Computed properties of NbOsSb (F-43m)

The starting structure is a calculated one from the Alexandria database (agm002166923).

The geometry is from r2SCAN (VASP, 450 eV cutoff) under symmetry constraints. Values from the hybrid HSE06 (VASP) follow a separate relaxation.

Computing times, on virtual CPUs of a shared Intel Xeon server
Method | k-points | One run
r2SCAN (VASP) | 10×10×10 | not given
revTPSS (VASP) | 10×10×10 | not given
TPSSh (VASP) | 4×4×4 | not given
HSE06 (VASP) | 4×4×4 | not given
RPA@r2SCAN (VASP) | n/a | not given
PBEsol+DMFT (w2dynamics) | 16×16×16 | 6.5 min on 8 CPUs
One run is the wall time to compute the 3-atom cell from scratch, at fixed geometry with those k-points, plus any analysis of its bands, orbitals and charges, which differs between methods. Semilocal runs correct the energies, forces and stresses of TPSSh (VASP) and HSE06 (VASP) for a coarse k-mesh, and a single run's time leaves them out. The RPA's time for a cell covers about twenty starts of its program, on the primitive cell and several k-meshes, which count as one run. DMFT's k-points and times are for primitive cells, which can have fewer atoms, and one run covers its bands and all the iterations of its loop.

Spin-orbit coupling is left out of the gap, though the crystal holds Os and Sb. A mobility here is the drift mobility that phonons alone allow, with no impurities, defects or alloy disorder; a Hall mobility can be 0.6 to 2 times that. It is from the Boltzmann equation at the r2SCAN geometry, with bands fitted to a separate HSE06 run and spin–orbit coupling added. The phonons and couplings are PBEsol's, as the program for them takes no meta-GGA. The phonons are adjusted to match the speeds of sound and zone-centre vibrations of r2SCAN (VASP), and PBEsol's permittivity is lowered by a rule tuned to measured ones. In tests with r2SCAN the mobility was 0.7 to 1.2 times the highest measured one for the purest crystals (Si, Ge, GaAs and InP). Across 33 crystals this ratio was typically 1.3, as it was with PBEsol, and between 0.8 and 5 in four cases out of five. A change of under about 10% can be numerical. The HSE06 k-mesh is coarse, which can put its gap about 0.05 eV off.

Band gap (eV): r2SCAN gives 0.49, HSE06 gives 0.96
Formation energy (eV/atom): r2SCAN gives −0.416, HSE06 gives −0.511
Volume per atom (Å³): r2SCAN gives 19.86, HSE06 gives 19.53
Electron mobility at 300 K (mean over directions), in cm²/(V s): r2SCAN gives 370

In r2SCAN the gap is indirect; the valence edge is mainly Os d and Nb d; the conduction edge is mainly Nb d. GAM in the program VASP disagrees on the formation energy, giving 0.081 eV/atom. The machine-learned potential MACE-MPA-0 disagrees on the formation energy, giving −0.205 eV/atom. Dynamical mean-field theory (PBEsol+DMFT in w2dynamics; U = 3 eV and J = 0.48 eV on Nb d; a static U of 2 eV on Sb p) describes the paramagnet at 600 K. Such results depend on U and J, and a gap is typically 0.6 eV off. The paramagnet is an insulator, whose states are 32% Nb d just below the gap and 78% just above. It has a gap of about 0.3 eV and no large unscreened d moment.

At 0 K, r2SCAN finds no imaginary vibration at the zone centre. The RPA's numerical error is about 5 meV per atom in a crystal with a clear gap and 15 in one without, or at times three times that, so it doesn't resolve smaller differences. In RPA@r2SCAN (VASP), at the r2SCAN geometry, this crystal's formation energy from the elements is −0.318 eV/atom.

The crystal is cubic (F-43m). Its primitive cell in POSCAR format:
NbOsSb
1.0
0 3.1001 3.1001
3.1001 0 3.1001
3.1001 3.1001 0
Nb Sb Os
1 1 1
Direct
0 0 0
0.5 0.5 0.5
0.75 0.75 0.75